Relaxed structures: V2O5

One point defect at a time was put into V2O5: O vacancy (site 7 of 8); H interstitial. The perfect cell has 42 atoms. Its lattice was held, and the atoms relaxed.

V2O5 (C2/m), relaxed in r2SCAN:
{"group": "C2/m", "cell": {"a": 15.449, "b": 3.565, "c": 10.154, "beta": 110.53}, "sites": [["O", "2a", 0, 0, 0], ["O", "4i", 0.0596, 0.5, 0.78], ["O", "4i", 0.1022, 0.5, 0.5209], ["O", "4i", 0.1123, 0, 0.2672], ["O", "4i", 0.1363, 0.5, 0.0742], ["O", "4i", 0.1825, 0, 0.9438], ["O", "4i", 0.2328, 0.5, 0.7765], ["O", "4i", 0.2438, 0, 0.5744], ["V", "4i", 0.1171, 0, 0.1146], ["V", "4i", 0.1601, 0.5, 0.8887], ["V", "4i", 0.2093, 0.5, 0.586]]}

V2O5 (C2/m), relaxed in PBEsol:
{"group": "C2/m", "cell": {"a": 15.454, "b": 3.564, "c": 10.162, "beta": 110.64}, "sites": [["O", "2a", 0, 0, 0], ["O", "4i", 0.0605, 0.5, 0.7794], ["O", "4i", 0.1032, 0.5, 0.5234], ["O", "4i", 0.1131, 0, 0.267], ["O", "4i", 0.1363, 0.5, 0.0733], ["O", "4i", 0.183, 0, 0.9443], ["O", "4i", 0.2337, 0.5, 0.7779], ["O", "4i", 0.2444, 0, 0.5745], ["V", "4i", 0.1175, 0, 0.1135], ["V", "4i", 0.1611, 0.5, 0.8896], ["V", "4i", 0.2108, 0.5, 0.5875]]}

V2O5 (C2/m), relaxed in r2SCAN+D3(BJ)-ATM:
{"group": "C2/m", "cell": {"a": 15.308, "b": 3.563, "c": 10.107, "beta": 110.57}, "sites": [["O", "2a", 0, 0, 0], ["O", "4i", 0.0574, 0.5, 0.7801], ["O", "4i", 0.0999, 0.5, 0.5187], ["O", "4i", 0.1121, 0, 0.2696], ["O", "4i", 0.1366, 0.5, 0.0759], ["O", "4i", 0.1821, 0, 0.9438], ["O", "4i", 0.232, 0.5, 0.776], ["O", "4i", 0.2432, 0, 0.5743], ["V", "4i", 0.1176, 0, 0.1166], ["V", "4i", 0.159, 0.5, 0.889], ["V", "4i", 0.208, 0.5, 0.5847]]}

A neutral O vacancy (site 7 of 8) in V2O5 (C2/m), 42-atom cell, spin-polarized, relaxed in r2SCAN:
41
Lattice="0 -7.1297 0 7.7242 -1.7824 0.0274 4.1302 1.7824 9.524" pbc="T T T"
O 7.7 -5.327 0.068
O 4.696 -1.751 0.614
O 4.725 -5.374 0.663
O 1.855 -5.296 0.697
O 1.87 -1.829 0.692
V 1.376 -7.129 0.769
V 5.042 -7.138 1.116
V 1.351 -3.56 1.124
V 4.887 -3.56 1.101
O 6.275 -7.182 2.067
O 6.053 -3.518 2.134
O 3.343 -3.558 2.16
O 3.608 -7.131 2.406
O 8.494 -5.324 2.624
O 8.735 -1.811 2.62
V 2.377 -0.011 3.566
V 3.028 -3.566 3.944
O 2.441 -5.36 4.079
O 2.487 -1.766 4.121
O 4.452 -3.589 4.563
O 7.426 -7.024 4.977
O 7.461 -3.671 5.018
O 9.319 -1.777 5.439
O 9.489 -5.352 5.528
V 8.847 -7.098 5.605
V 8.872 -3.594 5.664
O 3.318 -5.399 6.918
O 3.331 -1.735 6.982
O 5.823 -3.468 7.428
O 5.821 -0.091 7.429
O 8.51 0.048 7.428
O 8.521 -3.613 7.459
V 10.302 -0.008 8.338
V 6.966 -3.515 8.488
V 10.431 -3.55 8.463
V 6.959 -0.044 8.494
O 10.03 -5.333 8.865
O 9.978 -1.793 8.867
O 7.007 -5.343 9.04
O 7.246 -1.782 8.968
O 11.796 -0.019 9.534

A neutral O vacancy (site 7 of 8) in V2O5 (C2/m), 42-atom cell, spin-polarized, relaxed in PBEsol (doubtful):
41
Lattice="0 -7.1272 0 7.7269 -1.7818 0.0193 4.1216 1.7818 9.5203" pbc="T T T"
O 7.721 -5.329 0.038
O 7.7 -1.793 0.02
O 4.717 -5.363 0.621
O 4.673 -1.76 0.596
O 1.849 -5.322 0.697
O 1.857 -1.801 0.693
V 1.402 -7.123 0.803
V 4.992 -7.132 1.114
V 1.375 -3.559 1.117
V 4.87 -3.559 1.075
O 6.202 -7.166 2.105
O 3.308 -3.562 2.137
O 6.018 -3.526 2.138
O 3.538 -7.124 2.363
O 8.48 -5.325 2.595
O 8.668 -1.806 2.579
V 2.329 -0.009 3.56
V 3.006 -3.564 3.921
O 2.42 -5.362 4.043
O 2.47 -1.76 4.081
O 4.44 -3.59 4.529
O 7.423 -7.036 4.991
O 7.471 -3.656 5.04
O 9.355 -1.776 5.443
O 9.506 -5.353 5.518
V 8.863 -7.097 5.59
V 8.902 -3.594 5.659
O 3.324 -5.378 6.961
O 3.325 -1.748 6.978
O 5.865 -3.5 7.41
O 5.852 -0.063 7.413
O 8.528 0.047 7.425
O 8.544 -3.612 7.462
V 10.282 -0.003 8.36
V 10.435 -3.557 8.461
V 6.995 -3.526 8.492
V 6.977 -0.039 8.503
O 10.007 -1.767 8.85
O 10.051 -5.357 8.861
O 7.235 -1.781 8.969
O 7.037 -5.343 9.071

A neutral O vacancy (site 7 of 8) in V2O5 (C2/m), 42-atom cell, spin-polarized, relaxed in r2SCAN+D3(BJ)-ATM:
41
Lattice="0 -7.1263 0 7.6537 -1.7816 0.0175 4.0805 1.7816 9.4714" pbc="T T T"
O 7.638 -5.326 0.055
O 4.694 -5.368 0.644
O 4.656 -1.754 0.599
O 1.841 -5.299 0.715
O 1.853 -1.822 0.708
V 1.37 -7.125 0.785
V 4.999 -7.134 1.101
V 1.347 -3.557 1.14
V 4.857 -3.558 1.083
O 6.234 -7.179 2.049
O 6.026 -3.515 2.113
O 3.315 -3.557 2.152
O 3.569 -7.127 2.381
O 8.4 -5.318 2.621
O 8.629 -1.813 2.61
V 2.349 -0.012 3.557
V 3.01 -3.565 3.936
O 2.416 -5.357 4.054
O 2.47 -1.765 4.102
O 4.432 -3.593 4.557
O 7.311 -7.023 4.92
O 7.355 -3.666 4.967
O 9.214 -1.775 5.406
V 8.733 -7.093 5.545
O 9.384 -5.351 5.489
V 8.767 -3.594 5.612
O 3.306 -5.394 6.872
O 3.316 -1.736 6.924
O 8.432 -3.609 7.406
O 5.734 -3.477 7.391
O 5.729 -0.08 7.39
O 8.417 0.047 7.368
V 10.198 -0.006 8.267
V 10.336 -3.55 8.389
V 6.883 -3.515 8.444
V 6.874 -0.043 8.45
O 9.937 -5.338 8.786
O 9.889 -1.784 8.788
O 7.162 -1.781 8.917
O 6.945 -5.34 8.994
O 11.677 -0.016 9.478

A neutral H interstitial in V2O5 (C2/m), 42-atom cell, spin-polarized, relaxed in r2SCAN:
43
Lattice="0 -7.1297 0 7.7242 -1.7824 0.0274 4.1302 1.7824 9.524" pbc="T T T"
O 4.652 -5.382 0.48
O 4.642 -1.749 0.495
O 1.798 -5.343 0.675
O 1.807 -1.787 0.672
V 4.787 -3.566 0.923
V 4.829 -7.131 1.012
V 1.377 -7.131 1.065
V 1.385 -3.564 1.093
O 3.264 -7.125 2.078
O 5.971 -7.13 2.077
O 3.245 -3.568 2.102
O 5.935 -3.567 2.169
O 8.411 -5.332 2.534
O 8.432 -1.798 2.522
H 6.181 -3.567 3.113
V 2.961 -3.567 3.879
V 2.957 0.003 3.882
O 2.366 -5.35 4.006
O 2.377 -1.778 4.01
O 4.403 -3.572 4.481
O 4.383 0.008 4.498
O 7.385 -7.126 4.946
O 7.388 -3.567 4.869
O 9.38 -5.341 5.447
O 9.376 -1.787 5.446
V 8.805 -3.564 5.536
V 8.814 -7.129 5.553
O 3.349 -5.356 6.925
O 3.333 -1.771 6.929
O 8.489 -3.557 7.344
O 5.824 -3.44 7.424
O 5.842 -0.126 7.42
O 8.516 -0.009 7.372
V 10.455 -7.119 8.403
V 7 -3.559 8.44
V 10.467 -3.575 8.419
V 7.007 -0.006 8.448
O 10.01 -5.349 8.773
O 9.985 -1.782 8.811
O 7.084 -5.346 8.9
O 7.253 -1.785 9.05
O 4.12 -5.354 9.464
O 4.139 -1.777 9.456

A neutral H interstitial in V2O5 (C2/m), 42-atom cell, spin-polarized, relaxed in PBEsol (doubtful):
43
Lattice="0 -7.1272 0 7.7269 -1.7818 0.0193 4.1216 1.7818 9.5203" pbc="T T T"
O 4.644 -5.344 0.52
O 4.644 -1.783 0.526
O 1.809 -5.343 0.64
O 1.81 -1.784 0.638
V 4.757 -3.563 0.897
V 4.83 -7.127 0.998
V 1.395 -7.128 1.05
V 1.38 -3.562 1.056
O 3.274 -7.126 2.052
O 5.965 -7.125 2.075
O 3.258 -3.564 2.062
O 5.822 -3.566 2.213
O 8.45 -5.336 2.518
O 8.463 -1.791 2.51
H 5.642 -3.569 3.211
V 2.949 -3.564 3.854
V 2.956 0.001 3.862
O 2.391 -5.338 3.986
O 2.396 -1.789 3.989
O 4.45 -3.567 4.369
O 4.398 0.004 4.455
O 7.43 -3.576 4.945
O 7.431 -7.113 4.971
O 9.446 -5.343 5.448
O 9.425 -1.784 5.435
V 8.868 -7.127 5.574
V 8.865 -3.563 5.569
O 3.353 -5.345 6.922
O 3.342 -1.782 6.92
O 5.846 -3.472 7.38
O 8.53 -3.547 7.375
O 5.85 -0.092 7.379
O 8.537 -0.017 7.383
V 10.449 -7.113 8.396
V 6.991 -3.563 8.44
V 10.443 -3.578 8.394
V 6.995 -0.001 8.439
O 9.989 -5.345 8.788
O 9.987 -1.782 8.838
O 7.132 -5.345 8.888
O 7.246 -1.782 9.016
O 4.109 -5.346 9.458
O 4.109 -1.781 9.456

A neutral H interstitial in V2O5 (C2/m), 42-atom cell, spin-polarized, relaxed in r2SCAN+D3(BJ)-ATM:
43
Lattice="0 -7.1263 0 7.6537 -1.7816 0.0175 4.0805 1.7816 9.4714" pbc="T T T"
O 4.612 -5.371 0.485
O 4.607 -1.756 0.499
O 1.777 -5.342 0.678
O 1.785 -1.785 0.675
V 4.755 -3.564 0.92
V 4.801 -7.127 1
V 1.361 -7.127 1.075
V 1.365 -3.562 1.093
O 3.242 -7.122 2.071
O 5.947 -7.125 2.06
O 3.23 -3.566 2.091
O 5.913 -3.567 2.151
O 8.323 -5.327 2.527
O 8.337 -1.8 2.518
H 6.212 -3.566 3.083
V 2.941 -3.566 3.871
V 2.939 0.004 3.872
O 2.346 -5.347 3.983
O 2.359 -1.778 3.99
O 4.378 -3.572 4.478
O 4.363 0.01 4.491
O 7.291 -3.564 4.807
O 7.285 -7.123 4.895
O 9.277 -5.339 5.409
O 9.275 -1.786 5.407
V 8.712 -7.126 5.505
V 8.705 -3.562 5.487
O 3.32 -5.353 6.865
O 3.302 -1.772 6.866
O 8.393 -3.554 7.293
O 8.418 -0.01 7.322
O 5.726 -3.45 7.376
O 5.742 -0.115 7.373
V 10.344 -7.116 8.328
V 10.349 -3.573 8.339
V 6.901 -3.558 8.393
V 6.908 -0.005 8.4
O 9.902 -5.345 8.706
O 9.881 -1.782 8.743
O 7.009 -5.343 8.848
O 7.162 -1.784 8.99
O 4.065 -5.351 9.411
O 4.081 -1.776 9.402
